Relaxed structures: WAl2B2

In WAl2B2, every Al atom was replaced by Ga or In. Each began in the structure of WAl2B2, and the atoms and the lattice relaxed within its symmetry.

WIn2B2 (Imm2), held on the lattice of WAl2B2, relaxed in PBEsol (VASP):
{"group": "Imm2", "cell": {"a": 3.184, "b": 7.113, "c": 5.481}, "sites": [["B", "4d", 0, 0.3861, 0.2172], ["In", "4d", 0, 0.3281, 0.8016], ["W", "2a", 0, 0, 0.9625]]}
